In6Te7 (P21/m)

This crystal was modelled from In6Se7 (P21/m; itself made from In6S7 by substitution) by replacing Se by Te.

VASP relaxed the cell in PBEsol, with PBE PAW potentials (In_d, Te), a 450 eV cutoff, Gaussian smearing of 0.02 eV. A copy was also relaxed with the machine-learned potential PET-OMAD-S.

Computing times, on virtual CPUs of a shared server
Method | k-points | One run
PBEsol (VASP) | 2×5×1 | 12 min on 2 CPUs
r2SCAN (VASP) | 2×5×1 | 14 min on 12 CPUs
PET-OMAD-S | n/a | under 1 s on 1 CPU
One run is the wall time to compute the 26-atom cell from scratch, at fixed geometry with those k-points, plus any analysis of its bands, orbitals and charges, which differs between methods.

data_In6Te7
_symmetry_space_group_name_H-M 'P21/m'
_symmetry_Int_Tables_number 11
_cell_length_a 9.889
_cell_length_b 4.359
_cell_length_c 18.438
_cell_angle_alpha 90
_cell_angle_beta 99.6
_cell_angle_gamma 90
loop_
_atom_site_label
_atom_site_fract_x
_atom_site_fract_y
_atom_site_fract_z
Te1 0.2319 0.25 0.1818
Te2 0.4741 0.25 0.4001
Te3 0.5498 0.75 0.098
Te4 0.7413 0.25 0.2758
Te5 0.8386 0.25 0.0183
Te6 0.1193 0.75 0.329
Te7 0.1741 0.25 0.5328
In1 0.1755 0.25 0.8083
In2 0.0506 0.75 0.1155
In3 0.0142 0.75 0.6063
In4 0.6728 0.25 0.5371
In5 0.3535 0.25 0.0467
In6 0.4535 0.75 0.2651

Property | PBEsol | PET-OMAD-S
Formation energy (eV/atom) | −0.244 | −0.255
Volume per atom (Å³) | 30.14 | 29.96
Bulk modulus (GPa) | n/a | 32

It has no band gap in PBEsol.

At 0 K, PET-OMAD-S finds no imaginary vibration in a supercell of 52 atoms.